Relaxed structures: CaH12O6Cl2

One point defect at a time was put into CaH12O6Cl2: O vacancy (4-fold site); H interstitial. The perfect cell has 42 atoms. Its lattice was held, and the atoms relaxed.

CaH12O6Cl2 (P321), relaxed in PBEsol (our DFT code):
{"group": "P321", "cell": {"a": 7.756, "c": 3.901}, "sites": [["Ca", "1a", 0, 0, 0], ["Cl", "2d", "1/3", "2/3", 0.41], ["H", "6g", 0.1016, 0.6627, 0.1039], ["H", "6g", 0.116, 0.3491, 0.5225], ["O", "3e", 0, 0.6878, 0], ["O", "3f", 0, 0.2133, 0.5]]}

CaH12O6Cl2 (P321), relaxed in r2SCAN (VASP):
{"group": "P321", "cell": {"a": 7.814, "c": 3.871}, "sites": [["Ca", "1a", 0, 0, 0], ["Cl", "2d", "1/3", "2/3", 0.5753], ["H", "6g", 0.1, 0.4374, 0.8974], ["H", "6g", 0.1141, 0.7673, 0.4749], ["O", "3e", 0, 0.313, 0], ["O", "3f", 0, 0.786, 0.5]]}

A neutral O vacancy (4-fold site) in CaH12O6Cl2 (P321), 42-atom cell, relaxed in PBEsol (our DFT code):
{"group": "C2", "cell": {"a": 13.433, "b": 7.756, "c": 7.802, "beta": 90.0}, "sites": [["Ca", "4c", 0.0005, 0.0127, 0.741], ["Cl", "4c", 0.1715, 0.4966, 0.5553], ["Cl", "4c", 0.175, 0.4828, 0.0501], ["H", "4c", 0.0273, 0.7564, 0.9852], ["H", "4c", 0.0525, 0.392, 0.1975], ["H", "4c", 0.0526, 0.3955, 0.707], ["H", "4c", 0.0578, 0.7161, 0.4822], ["H", "4c", 0.116, 0.227, 0.9961], ["H", "4c", 0.1204, 0.2377, 0.493], ["H", "4c", 0.1556, 0.7212, 0.712], ["H", "4c", 0.1582, 0.7203, 0.1836], ["H", "4c", 0.1716, 0.0503, 0.0086], ["H", "4c", 0.1774, 0.0617, 0.5034], ["H", "4c", 0.208, 0.8719, 0.8153], ["H", "4c", 0.2114, 0.8701, 0.2874], ["O", "2b", 0, 0.7925, 0.5], ["O", "4c", 0.0006, 0.3186, 0.2503], ["O", "4c", 0.1038, 0.1008, 0.0022], ["O", "4c", 0.1092, 0.1113, 0.4992], ["O", "4c", 0.1439, 0.8364, 0.7623], ["O", "4c", 0.1461, 0.8307, 0.2446]]}

A neutral O vacancy (4-fold site) in CaH12O6Cl2 (P321), 42-atom cell, relaxed in r2SCAN (VASP):
{"group": "C2", "cell": {"a": 13.534, "b": 7.814, "c": 7.741, "beta": 90.0}, "sites": [["Ca", "4c", 0.0007, 0.0114, 0.2415], ["Cl", "4c", 0.171, 0.4966, 0.0462], ["Cl", "4c", 0.1744, 0.4843, 0.5417], ["H", "4c", 0.0267, 0.7575, 0.4876], ["H", "4c", 0.0513, 0.3912, 0.6983], ["H", "4c", 0.0517, 0.394, 0.2067], ["H", "4c", 0.0569, 0.7148, 0.9828], ["H", "4c", 0.1149, 0.2255, 0.4934], ["H", "4c", 0.1202, 0.2345, 0.9909], ["H", "4c", 0.157, 0.7232, 0.2123], ["H", "4c", 0.1584, 0.7229, 0.6833], ["H", "4c", 0.1706, 0.0525, 0.5098], ["H", "4c", 0.1759, 0.0608, 0.0059], ["H", "4c", 0.2085, 0.8718, 0.3142], ["H", "4c", 0.211, 0.8703, 0.7855], ["O", "2a", 0, 0.7897, 0], ["O", "4c", 0.0003, 0.3189, 0.7501], ["O", "4c", 0.104, 0.1015, 0.5016], ["O", "4c", 0.1093, 0.1106, 0.9989], ["O", "4c", 0.1461, 0.8374, 0.2599], ["O", "4c", 0.1469, 0.832, 0.7425]]}

A neutral H interstitial in CaH12O6Cl2 (P321), 42-atom cell, spin-polarized, relaxed in PBEsol (our DFT code) (doubtful: the cell's symmetry or starting geometry may have kept it from a lower structure):
43
Lattice="7.7557 0 0 -3.8779 6.7167 0 0 0 7.8022" pbc="T T T"
O 1.167 2.1 0.012
O 1.478 6.703 0.019
Ca -0.014 0.048 0.066
H 0.903 2.953 0.441
H -1.68 4.506 0.427
H 0.887 6.052 0.475
Cl 0.046 4.475 1.707
H 3.472 4.384 1.844
H 2.27 0.77 1.915
O 3.094 5.297 1.945
H 6.024 1.561 2.004
H 2.114 5.141 2.01
O 1.654 0.005 2.054
O -0.749 1.449 2.103
Cl 3.9 2.264 2.121
H -0.417 2.388 2.087
H -1.62 5.939 2.138
H 2.233 2.59 3.251
H 4.757 0.641 3.453
H 4.856 3.717 3.466
O 5.34 0.016 3.949
O 5.082 4.55 3.947
Ca 3.866 6.598 3.942
O 1.683 2.395 4.102
H -1.761 4.425 4.312
H 0.869 6.019 4.298
H 1.087 3.219 4.405
H 2.417 2.296 4.841
Cl 0.085 4.386 5.434
H 5.989 1.438 5.614
O -0.796 1.384 5.796
H 2.448 0.439 5.927
H -0.5 2.325 5.898
H 3.43 4.377 5.864
O 3.078 5.3 5.932
O -2.259 6.62 5.886
H 2.102 5.193 6.06
Cl 3.81 2.199 6.154
H -2.003 5.722 6.228
H 2.074 2.244 7.45
H 4.766 0.702 7.487
H 4.889 3.781 7.482
O -2.509 4.675 7.705
